Relaxed structures: TaPtAs2Br2

Sheets with different numbers of (001) layers were taken from layered TaPtAs2Br2, stacked as in the bulk. Indices refer to the conventional cell of the ordered crystal (Pm). Each sheet stands free in vacuum, and its atoms and in-plane lattice relaxed.

A sheet of TaPtAs2Br2 (Pm), 2 layers, relaxed in PBE+D3(BJ) (VASP):
12
Lattice="5.7974 0 0 0 3.4537 0 0 0 24.3046" pbc="T T F"
Br 3.336 0 6.535
Br 0.561 1.727 7.547
Ta 3.165 1.727 8.585
Pt 5.323 0 9.432
As 1.977 0 10.11
As 4.334 1.727 10.903
Br 0.794 0 13.411
Br 3.794 1.727 14.432
Ta 0.584 1.727 15.443
Pt 2.736 0 16.309
As 5.201 0 17.006
As 1.717 1.727 17.774
